Relaxed structures: RhNiPt2Al4

A uniaxial stress strained RhNiPt2Al4 along [010]. Positive strain is tensile. Indices refer to the conventional cell of the ordered crystal (Imm2). On the tetragonal axes of the simpler crystal in which Pt and Rh aren't told apart, [010] is of the type <100>. The atoms and the rest of the lattice relaxed, so that the only stress is the imposed one.

RhNiPt2Al4 (Imm2), -0.8% uniaxial strain along [010], relaxed in r2SCAN (doubtful: the k-mesh, or the interpolation on it, may be too coarse):
{"group": "Imm2", "cell": {"a": 5.916, "b": 5.951, "c": 12.253}, "sites": [["Al", "8e", 0.2398, 0.2354, 0.4983], ["Al", "8e", 0.2453, 0.2487, 0.244], ["Ni", "2a", 0, 0, 0.3634], ["Ni", "2a", 0, 0, 0.6312], ["Pt", "2a", 0, 0, 0.8736], ["Pt", "2b", 0, 0.5, 0.3701], ["Pt", "2b", 0, 0.5, 0.6204], ["Pt", "2b", 0, 0.5, 0.8724], ["Rh", "2a", 0, 0, 0.1159], ["Rh", "2b", 0, 0.5, 0.1212]]}

RhNiPt2Al4 (Imm2), -0.8% uniaxial strain along [010], relaxed in PBEsol (doubtful: the k-mesh, or the interpolation on it, may be too coarse):
{"group": "Imm2", "cell": {"a": 5.915, "b": 5.947, "c": 12.204}, "sites": [["Al", "8e", 0.24, 0.2648, 0.4983], ["Al", "8e", 0.2446, 0.251, 0.244], ["Ni", "2b", 0, 0.5, 0.3633], ["Ni", "2b", 0, 0.5, 0.6319], ["Pt", "2a", 0, 0, 0.3711], ["Pt", "2a", 0, 0, 0.6208], ["Pt", "2a", 0, 0, 0.8715], ["Pt", "2b", 0, 0.5, 0.8735], ["Rh", "2a", 0, 0, 0.1209], ["Rh", "2b", 0, 0.5, 0.1154]]}

RhNiPt2Al4 (Imm2), -1.6% uniaxial strain along [010], relaxed in r2SCAN (doubtful: the k-mesh, or the interpolation on it, may be too coarse):
{"group": "Imm2", "cell": {"a": 5.868, "b": 5.91, "c": 12.447}, "sites": [["Al", "8e", 0.2409, 0.2363, 0.4983], ["Al", "8e", 0.2462, 0.2485, 0.244], ["Ni", "2a", 0, 0, 0.3657], ["Ni", "2a", 0, 0, 0.6278], ["Pt", "2a", 0, 0, 0.874], ["Pt", "2b", 0, 0.5, 0.3694], ["Pt", "2b", 0, 0.5, 0.6196], ["Pt", "2b", 0, 0.5, 0.8727], ["Rh", "2a", 0, 0, 0.117], ["Rh", "2b", 0, 0.5, 0.1219]]}

RhNiPt2Al4 (Imm2), -1.6% uniaxial strain along [010], relaxed in PBEsol (doubtful: the k-mesh, or the interpolation on it, may be too coarse):
{"group": "Imm2", "cell": {"a": 5.867, "b": 5.901, "c": 12.408}, "sites": [["Al", "8e", 0.2408, 0.2361, 0.4983], ["Al", "8e", 0.2457, 0.2486, 0.244], ["Ni", "2a", 0, 0, 0.3653], ["Ni", "2a", 0, 0, 0.6288], ["Pt", "2a", 0, 0, 0.874], ["Pt", "2b", 0, 0.5, 0.37], ["Pt", "2b", 0, 0.5, 0.6199], ["Pt", "2b", 0, 0.5, 0.8721], ["Rh", "2a", 0, 0, 0.1164], ["Rh", "2b", 0, 0.5, 0.1217]]}

RhNiPt2Al4 (Imm2), -2.4% uniaxial strain along [010], relaxed in r2SCAN (doubtful: the k-mesh, or the interpolation on it, may be too coarse):
{"group": "Imm2", "cell": {"a": 5.82, "b": 5.916, "c": 12.534}, "sites": [["Al", "8e", 0.2418, 0.2363, 0.4983], ["Al", "8e", 0.2466, 0.2487, 0.244], ["Ni", "2a", 0, 0, 0.3667], ["Ni", "2a", 0, 0, 0.6262], ["Pt", "2a", 0, 0, 0.8747], ["Pt", "2b", 0, 0.5, 0.3697], ["Pt", "2b", 0, 0.5, 0.6191], ["Pt", "2b", 0, 0.5, 0.8718], ["Rh", "2a", 0, 0, 0.1174], ["Rh", "2b", 0, 0.5, 0.1225]]}

RhNiPt2Al4 (Imm2), -2.4% uniaxial strain along [010], relaxed in PBEsol (doubtful: the k-mesh, or the interpolation on it, may be too coarse):
{"group": "Imm2", "cell": {"a": 5.819, "b": 5.897, "c": 12.514}, "sites": [["Al", "8e", 0.2418, 0.2639, 0.4983], ["Al", "8e", 0.2462, 0.2512, 0.2439], ["Ni", "2b", 0, 0.5, 0.3664], ["Ni", "2b", 0, 0.5, 0.627], ["Pt", "2a", 0, 0, 0.3702], ["Pt", "2a", 0, 0, 0.6193], ["Pt", "2a", 0, 0, 0.8714], ["Pt", "2b", 0, 0.5, 0.8748], ["Rh", "2a", 0, 0, 0.1224], ["Rh", "2b", 0, 0.5, 0.1169]]}

RhNiPt2Al4 (Imm2), -2.4% uniaxial strain along [010], other dimensions held, relaxed in r2SCAN:
{"group": "Imm2", "cell": {"a": 5.82, "b": 5.935, "c": 12.191}, "sites": [["Al", "8e", 0.2399, 0.234, 0.4982], ["Al", "8e", 0.2457, 0.2485, 0.2441], ["Ni", "2a", 0, 0, 0.3634], ["Ni", "2a", 0, 0, 0.631], ["Pt", "2a", 0, 0, 0.8741], ["Pt", "2b", 0, 0.5, 0.3706], ["Pt", "2b", 0, 0.5, 0.6192], ["Pt", "2b", 0, 0.5, 0.8718], ["Rh", "2a", 0, 0, 0.116], ["Rh", "2b", 0, 0.5, 0.1221]]}

RhNiPt2Al4 (Imm2), -2.4% uniaxial strain along [010], other dimensions held, relaxed in PBEsol:
{"group": "Imm2", "cell": {"a": 5.819, "b": 5.923, "c": 12.159}, "sites": [["Al", "8e", 0.24, 0.2661, 0.4982], ["Al", "8e", 0.2452, 0.2513, 0.244], ["Ni", "2b", 0, 0.5, 0.3632], ["Ni", "2b", 0, 0.5, 0.6316], ["Pt", "2a", 0, 0, 0.3713], ["Pt", "2a", 0, 0, 0.6196], ["Pt", "2a", 0, 0, 0.8711], ["Pt", "2b", 0, 0.5, 0.8741], ["Rh", "2a", 0, 0, 0.1219], ["Rh", "2b", 0, 0.5, 0.1155]]}
